Relaxed structures: Hf2Zr2SSe7

Biaxial strain was applied to Hf2Zr2SSe7 in the (0001) plane. Positive strain is tensile. The atoms and the rest of the lattice relaxed, so that the only stress is the imposed one.

Hf2Zr2SSe7 (P3m1), relaxed in r2SCAN+rVV10 (VASP):
{"group": "P3m1", "cell": {"a": 3.754, "c": 24.634}, "sites": [["Hf", "1a", 0, 0, 0.7549], ["Hf", "1a", 0, 0, 0.9971], ["S", "1b", "1/3", "2/3", 0.8097], ["Se", "1b", "1/3", "2/3", 0.0602], ["Se", "1b", "1/3", "2/3", 0.3137], ["Se", "1b", "1/3", "2/3", 0.5661], ["Se", "1c", "2/3", "1/3", 0.1849], ["Se", "1c", "2/3", "1/3", 0.4373], ["Se", "1c", "2/3", "1/3", 0.6909], ["Se", "1c", "2/3", "1/3", 0.9341], ["Zr", "1a", 0, 0, 0.2493], ["Zr", "1a", 0, 0, 0.5017]]}

Hf2Zr2SSe7 (P3m1), -1.5% biaxial strain in the (0001) plane, relaxed in r2SCAN+rVV10 (VASP):
{"group": "P3m1", "cell": {"a": 3.698, "c": 24.808}, "sites": [["Hf", "1a", 0, 0, 0.7548], ["Hf", "1a", 0, 0, 0.9972], ["S", "1b", "1/3", "2/3", 0.8104], ["Se", "1b", "1/3", "2/3", 0.0608], ["Se", "1b", "1/3", "2/3", 0.3142], ["Se", "1b", "1/3", "2/3", 0.5665], ["Se", "1c", "2/3", "1/3", 0.1844], ["Se", "1c", "2/3", "1/3", 0.4367], ["Se", "1c", "2/3", "1/3", 0.6904], ["Se", "1c", "2/3", "1/3", 0.9336], ["Zr", "1a", 0, 0, 0.2493], ["Zr", "1a", 0, 0, 0.5017]]}

Hf2Zr2SSe7 (P3m1), -1.5% biaxial strain in the (0001) plane, relaxed in rev-vdW-DF2 (VASP):
{"group": "P3m1", "cell": {"a": 3.68, "c": 24.61}, "sites": [["Hf", "1a", 0, 0, 0.7547], ["Hf", "1a", 0, 0, 0.9974], ["S", "1b", "1/3", "2/3", 0.8115], ["Se", "1b", "1/3", "2/3", 0.0627], ["Se", "1b", "1/3", "2/3", 0.316], ["Se", "1b", "1/3", "2/3", 0.5679], ["Se", "1c", "2/3", "1/3", 0.1831], ["Se", "1c", "2/3", "1/3", 0.435], ["Se", "1c", "2/3", "1/3", 0.6886], ["Se", "1c", "2/3", "1/3", 0.9322], ["Zr", "1a", 0, 0, 0.2495], ["Zr", "1a", 0, 0, 0.5014]]}

Hf2Zr2SSe7 (P3m1), +1.5% biaxial strain in the (0001) plane, relaxed in r2SCAN+rVV10 (VASP):
{"group": "P3m1", "cell": {"a": 3.81, "c": 24.454}, "sites": [["Hf", "1a", 0, 0, 0.755], ["Hf", "1a", 0, 0, 0.9971], ["S", "1b", "1/3", "2/3", 0.8091], ["Se", "1b", "1/3", "2/3", 0.0596], ["Se", "1b", "1/3", "2/3", 0.3131], ["Se", "1b", "1/3", "2/3", 0.5656], ["Se", "1c", "2/3", "1/3", 0.1855], ["Se", "1c", "2/3", "1/3", 0.438], ["Se", "1c", "2/3", "1/3", 0.6915], ["Se", "1c", "2/3", "1/3", 0.9345], ["Zr", "1a", 0, 0, 0.2493], ["Zr", "1a", 0, 0, 0.5018]]}

Hf2Zr2SSe7 (P3m1), +1.5% biaxial strain in the (0001) plane, relaxed in rev-vdW-DF2 (VASP):
{"group": "P3m1", "cell": {"a": 3.792, "c": 24.28}, "sites": [["Hf", "1a", 0, 0, 0.7548], ["Hf", "1a", 0, 0, 0.9974], ["S", "1b", "1/3", "2/3", 0.81], ["Se", "1b", "1/3", "2/3", 0.0615], ["Se", "1b", "1/3", "2/3", 0.3147], ["Se", "1b", "1/3", "2/3", 0.5667], ["Se", "1c", "2/3", "1/3", 0.1844], ["Se", "1c", "2/3", "1/3", 0.4364], ["Se", "1c", "2/3", "1/3", 0.6896], ["Se", "1c", "2/3", "1/3", 0.9333], ["Zr", "1a", 0, 0, 0.2495], ["Zr", "1a", 0, 0, 0.5016]]}

Hf2Zr2SSe7 (P3m1), +3% biaxial strain in the (0001) plane, relaxed in r2SCAN+rVV10 (VASP):
{"group": "P3m1", "cell": {"a": 3.867, "c": 24.258}, "sites": [["Hf", "1a", 0, 0, 0.7551], ["Hf", "1a", 0, 0, 0.997], ["S", "1b", "1/3", "2/3", 0.8084], ["Se", "1b", "1/3", "2/3", 0.059], ["Se", "1b", "1/3", "2/3", 0.3125], ["Se", "1b", "1/3", "2/3", 0.5652], ["Se", "1c", "2/3", "1/3", 0.1859], ["Se", "1c", "2/3", "1/3", 0.4386], ["Se", "1c", "2/3", "1/3", 0.6921], ["Se", "1c", "2/3", "1/3", 0.935], ["Zr", "1a", 0, 0, 0.2492], ["Zr", "1a", 0, 0, 0.5019]]}

Hf2Zr2SSe7 (P3m1), +3% biaxial strain in the (0001) plane, relaxed in rev-vdW-DF2 (VASP):
{"group": "P3m1", "cell": {"a": 3.848, "c": 24.106}, "sites": [["Hf", "1a", 0, 0, 0.755], ["Hf", "1a", 0, 0, 0.9973], ["S", "1b", "1/3", "2/3", 0.8093], ["Se", "1b", "1/3", "2/3", 0.0608], ["Se", "1b", "1/3", "2/3", 0.314], ["Se", "1b", "1/3", "2/3", 0.5663], ["Se", "1c", "2/3", "1/3", 0.1849], ["Se", "1c", "2/3", "1/3", 0.4372], ["Se", "1c", "2/3", "1/3", 0.6903], ["Se", "1c", "2/3", "1/3", 0.9338], ["Zr", "1a", 0, 0, 0.2495], ["Zr", "1a", 0, 0, 0.5018]]}

Hf2Zr2SSe7 (P3m1), +3% biaxial strain in the (0001) plane, other dimensions held, relaxed in r2SCAN+rVV10 (VASP):
{"group": "P3m1", "cell": {"a": 3.867, "c": 24.638}, "sites": [["Hf", "1a", 0, 0, 0.7549], ["Hf", "1a", 0, 0, 0.9971], ["S", "1b", "1/3", "2/3", 0.8076], ["Se", "1b", "1/3", "2/3", 0.0583], ["Se", "1b", "1/3", "2/3", 0.3118], ["Se", "1b", "1/3", "2/3", 0.5641], ["Se", "1c", "2/3", "1/3", 0.187], ["Se", "1c", "2/3", "1/3", 0.4393], ["Se", "1c", "2/3", "1/3", 0.6928], ["Se", "1c", "2/3", "1/3", 0.936], ["Zr", "1a", 0, 0, 0.2494], ["Zr", "1a", 0, 0, 0.5017]]}

Hf2Zr2SSe7 (P3m1), +3% biaxial strain in the (0001) plane, other dimensions held, relaxed in rev-vdW-DF2 (VASP):
{"group": "P3m1", "cell": {"a": 3.848, "c": 24.446}, "sites": [["Hf", "1a", 0, 0, 0.7547], ["Hf", "1a", 0, 0, 0.9975], ["S", "1b", "1/3", "2/3", 0.8085], ["Se", "1b", "1/3", "2/3", 0.0602], ["Se", "1b", "1/3", "2/3", 0.3135], ["Se", "1b", "1/3", "2/3", 0.5652], ["Se", "1c", "2/3", "1/3", 0.1859], ["Se", "1c", "2/3", "1/3", 0.4377], ["Se", "1c", "2/3", "1/3", 0.6909], ["Se", "1c", "2/3", "1/3", 0.9348], ["Zr", "1a", 0, 0, 0.2497], ["Zr", "1a", 0, 0, 0.5015]]}
